Relaxed structures: Cu2GaAlO4

In Cu2GaAlO4, every Cu atom was replaced by Ag or Au. Each began in the structure of Cu2GaAlO4, and the atoms and the lattice relaxed within its symmetry.

Cu2GaAlO4 (P-6m2), relaxed in vdW-DF-cx (VASP):
{"group": "P-6m2", "cell": {"a": 2.913, "c": 22.846}, "sites": [["Al", "2g", 0, 0, 0.1233], ["Cu", "1c", "1/3", "2/3", 0], ["Cu", "1d", "1/3", "2/3", 0.5], ["Cu", "2i", "2/3", "1/3", 0.2465], ["Ga", "2g", 0, 0, 0.3733], ["O", "2h", "1/3", "2/3", 0.0815], ["O", "2h", "1/3", "2/3", 0.4187], ["O", "2i", "2/3", "1/3", 0.165], ["O", "2i", "2/3", "1/3", 0.3278]]}

Cu2GaAlO4 (P-6m2), relaxed in r2SCAN+D4 (our DFT code):
{"group": "P-6m2", "cell": {"a": 2.894, "c": 22.712}, "sites": [["Al", "2g", 0, 0, 0.1233], ["Cu", "1c", "1/3", "2/3", 0], ["Cu", "1d", "1/3", "2/3", 0.5], ["Cu", "2i", "2/3", "1/3", 0.2466], ["Ga", "2g", 0, 0, 0.3733], ["O", "2h", "1/3", "2/3", 0.0816], ["O", "2h", "1/3", "2/3", 0.4186], ["O", "2i", "2/3", "1/3", 0.165], ["O", "2i", "2/3", "1/3", 0.328]]}

Ag2GaAlO4 (P-6m2), relaxed in r2SCAN (our DFT code):
{"group": "P-6m2", "cell": {"a": 2.931, "c": 24.697}, "sites": [["Ag", "1c", "1/3", "2/3", 0], ["Ag", "1d", "1/3", "2/3", 0.5], ["Ag", "2i", "2/3", "1/3", 0.247], ["Al", "2g", 0, 0, 0.1235], ["Ga", "2g", 0, 0, 0.3735], ["O", "2h", "1/3", "2/3", 0.0854], ["O", "2h", "1/3", "2/3", 0.4148], ["O", "2i", "2/3", "1/3", 0.1616], ["O", "2i", "2/3", "1/3", 0.3322]]}

Ag2GaAlO4 (P-6m2), relaxed in PBEsol (our DFT code):
{"group": "P-6m2", "cell": {"a": 2.932, "c": 24.557}, "sites": [["Ag", "1c", "1/3", "2/3", 0], ["Ag", "1d", "1/3", "2/3", 0.5], ["Ag", "2i", "2/3", "1/3", 0.2469], ["Al", "2g", 0, 0, 0.1234], ["Ga", "2g", 0, 0, 0.3734], ["O", "2h", "1/3", "2/3", 0.085], ["O", "2h", "1/3", "2/3", 0.4152], ["O", "2i", "2/3", "1/3", 0.1618], ["O", "2i", "2/3", "1/3", 0.3317]]}

Ag2GaAlO4 (P-6m2), relaxed in vdW-DF-cx (VASP):
{"group": "P-6m2", "cell": {"a": 2.936, "c": 24.649}, "sites": [["Ag", "1c", "1/3", "2/3", 0], ["Ag", "1d", "1/3", "2/3", 0.5], ["Ag", "2i", "2/3", "1/3", 0.2469], ["Al", "2g", 0, 0, 0.1234], ["Ga", "2g", 0, 0, 0.3734], ["O", "2h", "1/3", "2/3", 0.085], ["O", "2h", "1/3", "2/3", 0.4152], ["O", "2i", "2/3", "1/3", 0.1618], ["O", "2i", "2/3", "1/3", 0.3317]]}

Au2GaAlO4 (P-6m2), relaxed in PBEsol (our DFT code):
{"group": "P-6m2", "cell": {"a": 2.947, "c": 24.474}, "sites": [["Al", "2g", 0, 0, 0.1235], ["Au", "1c", "1/3", "2/3", 0], ["Au", "1d", "1/3", "2/3", 0.5], ["Au", "2i", "2/3", "1/3", 0.2469], ["Ga", "2g", 0, 0, 0.3735], ["O", "2h", "1/3", "2/3", 0.0854], ["O", "2h", "1/3", "2/3", 0.4149], ["O", "2i", "2/3", "1/3", 0.1616], ["O", "2i", "2/3", "1/3", 0.3321]]}

Au2GaAlO4 (P-6m2), relaxed in vdW-DF-cx (VASP):
{"group": "P-6m2", "cell": {"a": 2.951, "c": 24.591}, "sites": [["Al", "2g", 0, 0, 0.1235], ["Au", "1c", "1/3", "2/3", 0], ["Au", "1d", "1/3", "2/3", 0.5], ["Au", "2i", "2/3", "1/3", 0.247], ["Ga", "2g", 0, 0, 0.3735], ["O", "2h", "1/3", "2/3", 0.0854], ["O", "2h", "1/3", "2/3", 0.4148], ["O", "2i", "2/3", "1/3", 0.1615], ["O", "2i", "2/3", "1/3", 0.3321]]}

Au2GaAlO4 (P-6m2), relaxed in r2SCAN+D4 (our DFT code):
{"group": "P-6m2", "cell": {"a": 2.94, "c": 24.516}, "sites": [["Al", "2g", 0, 0, 0.1236], ["Au", "1c", "1/3", "2/3", 0], ["Au", "1d", "1/3", "2/3", 0.5], ["Au", "2i", "2/3", "1/3", 0.2471], ["Ga", "2g", 0, 0, 0.3736], ["O", "2h", "1/3", "2/3", 0.0857], ["O", "2h", "1/3", "2/3", 0.4146], ["O", "2i", "2/3", "1/3", 0.1614], ["O", "2i", "2/3", "1/3", 0.3325]]}
